Relaxed structures: LiFe6Ge4

In LiFe6Ge4, a fraction x of the Ge atoms was replaced by Si. Every composition used one cell of 11 atoms with 4 of these sites, and the atoms and the lattice relaxed.

LiFe6SiGe3 (R3m), spin-polarized, relaxed in PBEsol (GPAW):
{"group": "R3m", "cell": {"a": 4.928, "c": 19.053}, "sites": [["Fe", "9b", 0.0083, 0.5042, 0.1045], ["Fe", "9b", 0.1704, 0.3407, 0.2277], ["Ge", "3a", 0, 0, 0.3314], ["Ge", "3a", 0, 0, 0.6678], ["Ge", "3a", 0, 0, 0.8735], ["Li", "3a", 0, 0, 0.0019], ["Si", "3a", 0, 0, 0.1288]]}
